Relaxed structures: Y4Ga2N

In Y4Ga2N, every Y atom was replaced by Sc or La. Each began in the structure of Y4Ga2N, and the atoms and the lattice relaxed within its symmetry.

Y4Ga2N (I4/mmm), relaxed in vdW-DF2 (VASP):
{"group": "I4/mmm", "cell": {"a": 4.727, "c": 15.43}, "sites": [["Ga", "4e", 0, 0, 0.3647], ["N", "2a", 0, 0, 0], ["Y", "4c", 0, 0.5, 0], ["Y", "4e", 0, 0, 0.1702]]}

Y4Ga2N (I4/mmm), relaxed in HSE06 (our DFT code):
{"group": "I4/mmm", "cell": {"a": 4.627, "c": 15.282}, "sites": [["Ga", "4e", 0, 0, 0.3659], ["N", "2a", 0, 0, 0], ["Y", "4c", 0, 0.5, 0], ["Y", "4e", 0, 0, 0.1701]]}

Y4Ga2N (I4/mmm), relaxed in LDA (CP2K):
{"group": "I4/mmm", "cell": {"a": 4.566, "c": 14.631}, "sites": [["Ga", "4e", 0, 0, 0.3676], ["N", "2a", 0, 0, 0], ["Y", "4c", 0, 0.5, 0], ["Y", "4e", 0, 0, 0.1706]]}

Sc4Ga2N (I4/mmm), relaxed in vdW-DF2 (VASP):
{"group": "I4/mmm", "cell": {"a": 4.365, "c": 14.487}, "sites": [["Ga", "4e", 0, 0, 0.3621], ["N", "2a", 0, 0, 0], ["Sc", "4c", 0, 0.5, 0], ["Sc", "4e", 0, 0, 0.1646]]}

Sc4Ga2N (I4/mmm), relaxed in r2SCAN (our DFT code):
{"group": "I4/mmm", "cell": {"a": 4.282, "c": 14.244}, "sites": [["Ga", "4e", 0, 0, 0.3637], ["N", "2a", 0, 0, 0], ["Sc", "4c", 0, 0.5, 0], ["Sc", "4e", 0, 0, 0.1653]]}

Sc4Ga2N (I4/mmm), relaxed in HSE06 (our DFT code):
{"group": "I4/mmm", "cell": {"a": 4.276, "c": 14.332}, "sites": [["Ga", "4e", 0, 0, 0.3635], ["N", "2a", 0, 0, 0], ["Sc", "4c", 0, 0.5, 0], ["Sc", "4e", 0, 0, 0.165]]}

Sc4Ga2N (I4/mmm), relaxed in LDA (CP2K):
{"group": "I4/mmm", "cell": {"a": 4.22, "c": 13.797}, "sites": [["Ga", "4e", 0, 0, 0.3647], ["N", "2a", 0, 0, 0], ["Sc", "4c", 0, 0.5, 0], ["Sc", "4e", 0, 0, 0.1657]]}

La4Ga2N (I4/mmm), relaxed in vdW-DF2 (VASP) (doubtful: it relaxed to a cell whose proportions differ from the given one's by over 8%):
{"group": "I4/mmm", "cell": {"a": 5.118, "c": 16.174}, "sites": [["Ga", "4e", 0, 0, 0.3667], ["La", "4c", 0, 0.5, 0], ["La", "4e", 0, 0, 0.1729], ["N", "2a", 0, 0, 0]]}

La4Ga2N (I4/mmm), relaxed in r2SCAN (our DFT code):
{"group": "I4/mmm", "cell": {"a": 5.015, "c": 15.67}, "sites": [["Ga", "4e", 0, 0, 0.3688], ["La", "4c", 0, 0.5, 0], ["La", "4e", 0, 0, 0.1727], ["N", "2a", 0, 0, 0]]}

La4Ga2N (I4/mmm), relaxed in HSE06 (our DFT code):
{"group": "I4/mmm", "cell": {"a": 5.008, "c": 15.737}, "sites": [["Ga", "4e", 0, 0, 0.3695], ["La", "4c", 0, 0.5, 0], ["La", "4e", 0, 0, 0.1723], ["N", "2a", 0, 0, 0]]}

La4Ga2N (I4/mmm), relaxed in LDA (CP2K):
{"group": "I4/mmm", "cell": {"a": 5.043, "c": 14.668}, "sites": [["Ga", "4e", 0, 0, 0.3758], ["La", "4c", 0, 0.5, 0], ["La", "4e", 0, 0, 0.1719], ["N", "2a", 0, 0, 0]]}

Sc4Ga2N (I4/mmm), held on the lattice of Y4Ga2N, relaxed in PBEsol (our DFT code):
{"group": "I4/mmm", "cell": {"a": 4.613, "c": 14.843}, "sites": [["Ga", "4e", 0, 0, 0.3736], ["N", "2a", 0, 0, 0], ["Sc", "4c", 0, 0.5, 0], ["Sc", "4e", 0, 0, 0.1495]]}

Sc4Ga2N (I4/mmm), held on the lattice of Y4Ga2N, relaxed in vdW-DF2 (VASP):
{"group": "I4/mmm", "cell": {"a": 4.727, "c": 15.43}, "sites": [["Ga", "4e", 0, 0, 0.3716], ["N", "2a", 0, 0, 0], ["Sc", "4c", 0, 0.5, 0], ["Sc", "4e", 0, 0, 0.146]]}

Sc4Ga2N (I4/mmm), held on the lattice of Y4Ga2N, relaxed in r2SCAN (our DFT code):
{"group": "I4/mmm", "cell": {"a": 4.64, "c": 15.15}, "sites": [["Ga", "4e", 0, 0, 0.374], ["N", "2a", 0, 0, 0], ["Sc", "4c", 0, 0.5, 0], ["Sc", "4e", 0, 0, 0.1477]]}

Sc4Ga2N (I4/mmm), held on the lattice of Y4Ga2N, relaxed in HSE06 (our DFT code):
{"group": "I4/mmm", "cell": {"a": 4.627, "c": 15.284}, "sites": [["Ga", "4e", 0, 0, 0.3752], ["N", "2a", 0, 0, 0], ["Sc", "4c", 0, 0.5, 0], ["Sc", "4e", 0, 0, 0.1453]]}

Sc4Ga2N (I4/mmm), held on the lattice of Y4Ga2N, relaxed in LDA (CP2K):
{"group": "I4/mmm", "cell": {"a": 4.566, "c": 14.632}, "sites": [["Ga", "4e", 0, 0, 0.3733], ["N", "2a", 0, 0, 0], ["Sc", "4c", 0, 0.5, 0], ["Sc", "4e", 0, 0, 0.1506]]}
